Relaxed structures: WO3

In WO3, one W atom in 8 was replaced by Mg, Fe or Ru. All runs used one cell of 32 atoms, in which the atoms and the lattice relaxed.

WO3 (Pbcn), relaxed in r2SCAN:
{"group": "Pbcn", "cell": {"a": 7.577, "b": 7.708, "c": 7.458}, "sites": [["O", "8d", 0.0041, 0.2578, 0.4615], ["O", "8d", 0.2108, 0.2523, 0.7467], ["O", "8d", 0.2462, 0.0047, 0.9988], ["W", "8d", 0.2253, 0.2766, 0.9887]]}

Mg substituting for W in WO3 (Pbcn), 1 in 8, spin-polarized, relaxed in PBEsol (doubtful):
32
Lattice="-0.0152 -0.0108 7.6312 7.7872 0.0021 -0.0152 0.0022 7.5885 -0.0108" pbc="T T T"
O 1.924 0.011 0.048
O 1.907 3.833 0.024
O 3.923 5.721 0.037
O 0.019 5.715 0.067
W 2.149 5.787 0.149
W 6.038 5.805 0.137
O 2.107 1.823 1.766
O 5.829 1.902 1.801
O 1.948 5.689 1.945
O 5.833 5.685 1.929
W 6.025 1.965 3.616
O 7.768 1.801 3.739
O 2.108 7.417 3.732
Mg 1.999 1.818 3.771
O 4.017 1.792 3.757
O 2.003 3.814 3.754
O 5.85 3.794 3.769
O 7.717 5.67 3.844
O 5.789 7.572 3.773
O 3.869 5.635 3.886
W 1.723 5.562 3.972
W 5.636 5.754 3.957
O 5.789 1.887 5.631
O 1.996 1.819 5.769
O 1.887 5.668 5.799
O 5.824 5.688 5.755
W 5.617 2.003 7.445
O 3.853 1.919 7.532
W 1.705 1.984 7.518
O 5.825 0.014 7.615
O 7.698 1.915 7.555
O 5.799 3.818 7.576

Fe substituting for W in WO3 (Pbcn), 1 in 8, spin-polarized, relaxed in r2SCAN:
32
Lattice="-0.0034 -0.0199 7.5397 7.5121 0.0479 -0.0035 0.0481 7.3454 -0.0199" pbc="T T T"
O 2.171 0.06 0.141
W 5.873 1.763 0.118
W 5.423 5.471 0.144
O 3.836 2.19 0.242
O 5.959 3.713 0.238
O 7.479 5.899 0.26
O 2.139 5.439 1.837
O 5.928 1.574 1.889
O 1.595 1.861 1.917
O 5.275 5.745 1.889
O 3.713 2.138 3.437
O 5.893 3.698 3.476
O 7.494 5.817 3.477
O 2.232 0.05 3.642
W 1.73 5.394 3.589
Fe 2.118 1.738 3.656
O 1.624 3.629 3.765
W 5.881 1.881 3.938
O 5.347 0.038 3.991
W 5.491 5.525 3.952
O 0.081 1.547 4.067
O 3.732 5.251 4.071
O 2.284 1.813 5.571
O 1.599 5.668 5.628
O 5.473 2.142 5.667
O 5.922 5.318 5.666
O 5.335 0.015 7.275
O 0.086 1.533 7.269
W 2.142 1.906 7.317
O 3.719 5.2 7.251
W 1.671 5.593 7.418
O 1.567 3.675 7.5

Fe substituting for W in WO3 (Pbcn), 1 in 8, spin-polarized, relaxed in PBEsol (doubtful):
32
Lattice="-0.0209 -0.0151 7.5298 7.5143 0.024 -0.0209 0.024 7.475 -0.015" pbc="T T T"
O 0.053 1.613 0.006
O 3.812 2.165 -0.003
W 5.76 1.723 0.083
W 5.466 5.489 0.152
O 7.473 5.922 0.206
O 5.893 3.745 0.282
O 2.123 5.62 1.819
O 5.643 1.613 1.889
O 1.926 1.866 1.903
O 5.335 5.88 1.895
O 5.607 3.797 3.487
O 7.484 5.666 3.477
Fe 2.02 1.783 3.611
W 1.797 5.489 3.601
O 1.903 0.054 3.709
O 0.06 1.886 3.741
O 3.734 1.875 3.736
O 1.894 3.712 3.707
W 5.807 2.003 3.846
W 5.548 5.711 3.938
O 5.621 0.058 4.03
O 3.727 5.645 4.027
O 1.927 1.864 5.573
O 1.598 5.646 5.596
O 5.676 2.158 5.661
O 5.875 5.383 5.667
O 5.39 7.456 7.237
W 2.014 1.831 7.341
O 3.709 5.317 7.276
W 1.668 5.579 7.404
O 1.584 3.732 7.515
O 2.151 7.463 7.488

Ru substituting for W in WO3 (Pbcn), 1 in 8, spin-polarized, relaxed in r2SCAN:
32
Lattice="-0.0786 -0.0621 7.3332 7.4519 0.0832 -0.0785 0.085 7.6904 -0.0637" pbc="T T T"
W 1.715 5.995 -0.064
W 1.757 2.18 0.002
W 5.46 5.575 -0.049
O 5.861 7.691 0.134
O 7.413 2.236 0.204
O 2.066 3.906 0.24
O 3.726 6.005 0.177
O 5.893 5.53 1.738
O 2.222 1.598 1.757
O 5.313 2.243 1.756
O 1.602 6.059 1.789
O 5.367 0.101 3.342
O 0.072 1.722 3.342
O 1.701 3.78 3.322
O 3.788 5.571 3.287
W 5.804 2.201 3.531
Ru 2.05 1.724 3.646
W 2.015 5.479 3.586
W 5.735 6.085 3.611
O 5.884 3.929 3.837
O 2.095 0.017 3.95
O 3.729 2.196 3.914
O 0.072 6.013 3.881
O 5.824 1.671 5.395
O 2.125 5.476 5.425
O 5.305 6.055 5.389
O 1.591 2.127 5.497
O 7.367 5.552 6.911
O 1.467 -0.032 7.049
O 3.642 1.63 7.008
O 5.248 3.794 6.969
W 5.419 1.644 7.213

Ru substituting for W in WO3 (Pbcn), 1 in 8, spin-polarized, relaxed in PBEsol (doubtful):
32
Lattice="-0.0145 -0.0145 7.4669 7.4811 0.0302 -0.0144 0.0304 7.7175 -0.0146" pbc="T T T"
W 1.838 2.154 0.02
W 1.751 6.006 0.015
O 7.465 2.12 0.111
O 2.012 3.923 0.105
W 5.511 5.572 0.067
O 3.732 5.935 0.199
O 5.787 7.676 0.172
O 5.482 2.152 1.825
O 5.859 5.569 1.849
O 2.009 1.821 1.865
O 1.648 5.921 1.859
O 5.629 0.057 3.507
O 3.786 5.787 3.452
O 0.029 1.911 3.596
O 1.903 3.799 3.616
Ru 1.898 1.749 3.746
W 5.638 2.164 3.671
W 1.984 5.556 3.749
O 1.912 0.003 3.842
W 5.707 6.029 3.794
O 3.759 1.938 3.854
O 5.655 3.929 3.912
O 0.059 5.821 3.932
O 5.756 1.725 5.566
O 1.75 2.03 5.586
O 2.127 5.69 5.581
O 5.401 6.024 5.582
O 5.424 3.82 7.234
O 7.457 5.667 7.172
O 1.676 0.04 7.348
O 3.72 1.756 7.322
W 5.569 1.684 7.404
